Tetragonal Pd4AgAuSn2 from first principles

Pd4AgAuSn2 was built from Pd2AuSn (Fm-3m) by making a 2 + 2 superlattice of Au and Ag (001) planes.

How was it computed?
We optimised the atoms and lattice with plane-wave r2SCAN in VASP, keeping the symmetry. For comparison we relaxed it with PBEsol (VASP) and the machine-learned potential PET-MAD-S 1.6.

Computing times, on virtual CPUs of a shared Intel Xeon server
Method | k-points | One run
r2SCAN (VASP) | 8×8×3 | not given
r2SCAN (GPAW) | 8×8×3 | 10 min on 8 CPUs
PBEsol (VASP) | 8×8×3 | not given
PET-MAD-S 1.6 | n/a | under 1 s on 1 CPU
One run is the wall time to compute the 16-atom cell from scratch, at fixed geometry with those k-points, plus any analysis of its bands, orbitals and charges, which differs between methods.

The density of states is a broadened average over interpolated bands, and can be 20% or more from the value at the Fermi level itself. The k-mesh alone can make changes of about 3% in the density of states, so its trend here is hardly resolved.

Where are the atoms?
The crystal is tetragonal (P4/nmm). Its primitive cell in POSCAR format:
Pd4AgAuSn2
1.0
0 -4.5186 0
-4.5186 0 0
0 0 -13.1876
Pd Sn Ag Au
8 4 2 2
Direct
0 0.5 0.875
0 0.5 0.375
0.5 0 0.1243
0.5 0 0.6257
0.5 0 0.875
0.5 0 0.375
0 0.5 0.1243
0 0.5 0.6257
0.5 0.5 0.9996
0.5 0.5 0.5004
0 0 0.2496
0 0 0.7504
0 0 0.9997
0.5 0.5 0.7503
0 0 0.5004
0.5 0.5 0.2496

What is known of its stability?
At 0 K, PET-MAD-S 1.6 finds no imaginary vibration in a supercell of 64 atoms.

What does the calculation predict?
Formation energy (eV/atom): r2SCAN gives −0.373, PBEsol gives −0.411, PET-MAD-S 1.6 gives −0.376
Volume per atom (Å³): r2SCAN gives 16.83, PBEsol gives 16.40, PET-MAD-S 1.6 gives 17.01
Bulk modulus (GPa): PET-MAD-S 1.6 gives 126
Density of states within 0.4 eV of E_F (states/eV per atom): r2SCAN gives 0.38, PBEsol gives 0.40

It has no band gap in r2SCAN.